Crystal record: W2GeSi3 (Cmmm)

The starting structure is that of WSi2 (I4/mmm), with 1/4 of the Si replaced by Ge in one ordered arrangement.

The DFT code relaxed the cell in PBEsol, with the DFT code's soft PAW datasets, plane waves to 420 eV, Gaussian smearing of 0.1 eV. A copy was also relaxed with the machine-learned potential SevenNet-0 and r2SCAN.

Computing times, on virtual CPUs of a shared Intel Xeon (Granite Rapids) server
Method | k-points | One run
PBEsol | 6×6×11 | 2.7 min on 1 CPU
r2SCAN | 6×6×11 | 4.2 min on 1 CPU
SevenNet-0 | n/a | under 1 s on 1 CPU
One run is the wall time to compute the 12-atom cell from scratch, at fixed geometry with those k-points, plus any analysis of its bands, orbitals and charges, which differs between methods.

The density of states is a broadened average over interpolated bands, and can be 20% or more from the value at the Fermi level itself.

{"space_group": "Cmmm (No. 65)", "abc_angstrom": [6.459, 15.81, 3.229], "angles": [90, 90, 90], "sites": [["Si", "8p", 0.2536, 0.0816, 0], ["Si", "4j", 0, 0.3329, 0.5], ["Ge", "4j", 0, 0.1664, 0.5], ["W", "4e", 0.25, 0.25, 0], ["W", "2d", 0, 0, 0.5], ["W", "2c", 0, 0.5, 0.5]]}

At 0 K, PBEsol finds no imaginary vibration at the zone centre.

Formation energy (eV/atom): PBEsol gives −0.325, SevenNet-0 gives −0.292, r2SCAN gives −0.180
Volume per atom (Å³): PBEsol gives 13.74, SevenNet-0 gives 14.17, r2SCAN gives 13.82
Bulk modulus (GPa): PBEsol gives 222, SevenNet-0 gives 188
Density of states within 0.4 eV of E_F (states/eV per atom): PBEsol gives 0.16, r2SCAN gives 0.12
Shear modulus (GPa): PBEsol gives 187, SevenNet-0 gives 58
Highest phonon at Γ (cm⁻¹): PBEsol gives 438, SevenNet-0 gives 347

It has no band gap in PBEsol, and the states at the Fermi level are mainly W d.